Relaxed structures: TiHfCN

In TiHfCN, one Ti atom in 8 was replaced by V, Mo or Bi. All runs used one cell of 32 atoms, in which the atoms and the lattice relaxed.

V substituting for Ti in TiHfCN (I-4m2), 1 in 8, relaxed in r2SCAN (VASP):
32
Lattice="-4.4429 -4.4347 0 -4.4429 4.4347 0 -4.4429 0 -8.9101" pbc="T T T"
N -8.872 0 -8.908
Ti -6.664 0 -8.857
N -4.456 0 -8.908
V -11.107 0 -8.775
N -8.886 -2.217 -6.693
Hf -6.664 -2.223 -6.687
C -11.107 0 -6.678
Hf -8.896 0 -6.702
C -6.664 0 -6.677
Hf -4.433 0 -6.702
N -8.886 2.217 -6.693
Hf -6.664 2.223 -6.687
N -6.664 -2.211 -4.456
Ti -11.107 0 -4.543
C -8.879 0 -4.455
Ti -6.664 0 -4.526
C -4.45 0 -4.455
N -6.664 2.211 -4.456
Ti -4.443 -2.217 -4.395
Ti -4.443 2.217 -4.395
Hf -6.664 -2.209 -2.227
C -4.443 -2.217 -2.222
Hf -8.876 0 -2.218
N -6.664 0 -2.241
Hf -4.453 0 -2.218
N -2.221 0 -2.224
Hf -6.664 2.209 -2.227
C -4.443 2.217 -2.222
Ti -4.443 -2.217 -0.058
Ti -4.443 2.217 -0.058
C -6.664 -2.201 0
C -6.664 2.201 0

V substituting for Ti in TiHfCN (I-4m2), 1 in 8, relaxed in PBEsol (VASP):
32
Lattice="-4.415 -4.4081 0 -4.415 4.4081 0 -4.415 0 -8.8451" pbc="T T T"
N -8.825 0 -8.843
Ti -6.622 0 -8.799
N -4.419 0 -8.843
V -11.037 0 -8.726
Hf -8.837 0 -6.655
Hf -4.408 0 -6.655
N -8.83 -2.204 -6.644
Hf -6.622 -2.208 -6.629
C -11.037 0 -6.642
C -6.622 0 -6.629
N -8.83 2.204 -6.644
Hf -6.622 2.208 -6.629
Ti -11.037 0 -4.497
Ti -6.622 0 -4.483
N -6.622 -2.2 -4.423
Ti -4.415 -2.204 -4.375
C -8.825 0 -4.422
C -4.42 0 -4.422
N -6.622 2.2 -4.423
Ti -4.415 2.204 -4.375
Hf -6.622 -2.197 -2.217
C -4.415 -2.204 -2.205
Hf -8.821 0 -2.198
N -6.622 0 -2.216
Hf -4.424 0 -2.198
N -2.207 0 -2.21
Hf -6.622 2.197 -2.217
C -4.415 2.204 -2.205
C -6.622 -2.185 0
Ti -4.415 -2.204 -0.047
C -6.622 2.185 0
Ti -4.415 2.204 -0.047

Mo substituting for Ti in TiHfCN (I-4m2), 1 in 8, relaxed in r2SCAN (VASP):
32
Lattice="-4.4492 -4.444 0 -4.4492 4.444 0 -4.4492 0 -8.9274" pbc="T T T"
N -8.85 0 -8.925
Ti -6.674 0 -8.874
N -4.497 0 -8.925
Mo -11.123 0 -8.796
N -8.898 -2.222 -6.711
Hf -6.674 -2.229 -6.698
Hf -8.912 0 -6.71
C -6.674 0 -6.672
Hf -4.436 0 -6.71
N -8.898 2.222 -6.711
Hf -6.674 2.229 -6.698
C -11.123 0 -6.631
Ti -11.123 0 -4.56
N -6.674 -2.21 -4.465
C -8.888 0 -4.463
Ti -6.674 0 -4.539
C -4.46 0 -4.463
N -6.674 2.21 -4.465
Ti -4.449 -2.222 -4.398
Ti -4.449 2.222 -4.398
N -6.674 0 -2.267
Hf -6.674 -2.217 -2.236
C -4.449 -2.222 -2.226
Hf -8.89 0 -2.23
Hf -4.457 0 -2.23
N -2.225 0 -2.243
Hf -6.674 2.217 -2.236
C -4.449 2.222 -2.226
Ti -4.449 -2.222 -0.066
Ti -4.449 2.222 -0.066
C -2.225 -2.195 -0.001
C -2.225 2.195 -0.001

Mo substituting for Ti in TiHfCN (I-4m2), 1 in 8, relaxed in PBEsol (VASP):
32
Lattice="-4.4212 -4.4168 0 -4.4212 4.4168 0 -4.4212 0 -8.8623" pbc="T T T"
N -8.805 0 -8.86
N -4.458 0 -8.86
Ti -6.632 0 -8.814
Mo -11.053 0 -8.749
N -8.842 -2.208 -6.661
Hf -8.852 0 -6.663
Hf -4.412 0 -6.663
N -8.842 2.208 -6.661
Hf -6.632 -2.213 -6.64
C -11.053 0 -6.599
C -6.632 0 -6.625
Hf -6.632 2.213 -6.64
Ti -11.053 0 -4.515
Ti -6.632 0 -4.496
N -6.632 -2.199 -4.432
Ti -4.421 -2.208 -4.378
C -8.834 0 -4.43
C -4.43 0 -4.43
N -6.632 2.199 -4.432
Ti -4.421 2.208 -4.378
Hf -6.632 -2.205 -2.226
C -4.421 -2.208 -2.21
Hf -8.835 0 -2.209
N -6.632 0 -2.243
Hf -4.429 0 -2.209
N -2.211 0 -2.228
Hf -6.632 2.205 -2.226
C -4.421 2.208 -2.21
Ti -4.421 -2.208 -0.055
Ti -4.421 2.208 -0.055
C -2.211 -2.189 -0.002
C -2.211 2.189 -0.002

Bi substituting for Ti in TiHfCN (I-4m2), 1 in 8, relaxed in r2SCAN (VASP):
32
Lattice="-4.4938 -4.5056 0 -4.4938 4.5056 0 -4.4938 0 -9.0365" pbc="T T T"
C -6.741 -2.115 -9.032
Bi -11.234 0 -8.983
Ti -6.741 0 -8.965
C -6.741 2.115 -9.032
N -8.988 -2.253 -6.76
C -6.741 0 -6.758
N -8.988 2.253 -6.76
Hf -6.741 -2.23 -6.735
Hf -8.971 0 -6.72
Hf -4.51 0 -6.72
Hf -6.741 2.23 -6.735
C -11.234 0 -6.63
Ti -6.741 0 -4.567
N -6.741 -2.255 -4.521
Ti -4.494 -2.253 -4.456
C -8.99 0 -4.521
C -4.491 0 -4.521
Ti -2.247 0 -4.517
N -6.741 2.255 -4.521
Ti -4.494 2.253 -4.456
N -6.741 0 -2.452
Hf -6.741 -2.279 -2.308
C -4.494 -2.253 -2.258
Hf -8.995 0 -2.304
Hf -4.486 0 -2.304
N -2.247 0 -2.289
Hf -6.741 2.279 -2.308
C -4.494 2.253 -2.258
Ti -4.494 -2.253 -0.092
Ti -4.494 2.253 -0.092
N -4.354 0 -0.005
N -0.14 0 -0.005

Bi substituting for Ti in TiHfCN (I-4m2), 1 in 8, relaxed in PBEsol (VASP):
32
Lattice="-4.4671 -4.4762 0 -4.4671 4.4762 0 -4.4671 0 -8.9727" pbc="T T T"
C -6.701 -2.099 -8.969
C -6.701 2.099 -8.969
Bi -11.168 0 -8.927
Ti -6.701 0 -8.912
N -8.934 -2.238 -6.714
Hf -6.701 -2.217 -6.686
Hf -8.918 0 -6.685
C -6.701 0 -6.712
Hf -4.483 0 -6.685
N -8.934 2.238 -6.714
Hf -6.701 2.217 -6.686
C -11.168 0 -6.575
N -6.701 -2.239 -4.488
C -8.936 0 -4.488
Ti -6.701 0 -4.54
C -4.465 0 -4.488
Ti -2.234 0 -4.475
N -6.701 2.239 -4.488
Ti -4.467 -2.238 -4.434
Ti -4.467 2.238 -4.434
N -6.701 0 -2.433
Hf -6.701 -2.262 -2.294
Hf -8.943 0 -2.279
Hf -4.459 0 -2.279
N -2.234 0 -2.266
Hf -6.701 2.262 -2.294
C -4.467 -2.238 -2.244
C -4.467 2.238 -2.244
Ti -4.467 -2.238 -0.077
Ti -4.467 2.238 -0.077
N -4.327 0 -0.004
N -0.14 0 -0.004
